Crystal record: Ti3Mo2C5 (C2/m)

This crystal was built from Ti3V2C5 (C2/m; itself made from TiC by substitution) by replacing V by Mo.

Method
The geometry is from r2SCAN (500 eV cutoff) under symmetry constraints. Values from the hybrid HSE06 and PBEsol follow a separate relaxation.

Computing times, on virtual CPUs of a shared AMD EPYC server
Method | k-points | One run
r2SCAN | 8×8×8 | 74 s on 1 CPU
PBEsol | 8×8×8 | 56 s on 1 CPU
r2SCAN+SOC | 8×8×8 | 1.7 min on 2 CPUs
HSE06 | 8×8×8 | 52 s on 6 CPUs
HSEsol | 8×8×8 | 56 s on 6 CPUs
One run is the wall time to compute the 10-atom cell from scratch, at fixed geometry with those k-points, plus any analysis of its bands, orbitals and charges, which differs between methods.

The formation energy's elemental references include diamond-cubic C. HSE06 tends to make a metal's bands too wide and its moments too large, so a GGA is often nearer to measurement. The density of states is a broadened average over interpolated bands, and can be 20% or more from the value at the Fermi level itself.

Structure
The crystal is monoclinic (C2/m). Its primitive cell in POSCAR format:
Ti3Mo2C5
1.0
4.8332 -2.1631 0.0085
4.8332 2.1631 0.0085
-4.8247 0 4.8367
C Ti Mo
5 3 2
Direct
0.0975 0.0975 0.9002
0.7047 0.7047 0.3049
0.2953 0.2953 0.6951
0.9025 0.9025 0.0998
0.5 0.5 0.5
0.201 0.201 0.3033
0.799 0.799 0.6967
0 0 0.5
0.4016 0.4016 0.101
0.5984 0.5984 0.899

Stability
At 0 K, PBEsol finds no imaginary vibration at the zone centre.

Properties
Formation energy (eV/atom): r2SCAN gives −0.681, HSE06 gives −0.640, PBEsol gives −0.625
Volume per atom (Å³): r2SCAN gives 10.13, HSE06 gives 9.93, PBEsol gives 9.92
Bulk modulus (GPa): r2SCAN gives 303, PBEsol gives 310
Density of states within 0.4 eV of E_F (states/eV per atom): r2SCAN gives 0.36, HSE06 gives 0.28, PBEsol gives 0.37
Shear modulus (GPa): r2SCAN gives 213, PBEsol gives 215
Debye temperature from elasticity (K): r2SCAN gives 872, PBEsol gives 874

It has no band gap in r2SCAN, and the states at the Fermi level are mainly Mo d, Ti d and C p. It has none in HSE06 or HSEsol either. The machine-learned potential PET-OMAD-S disagrees on the shear modulus, giving 146 GPa.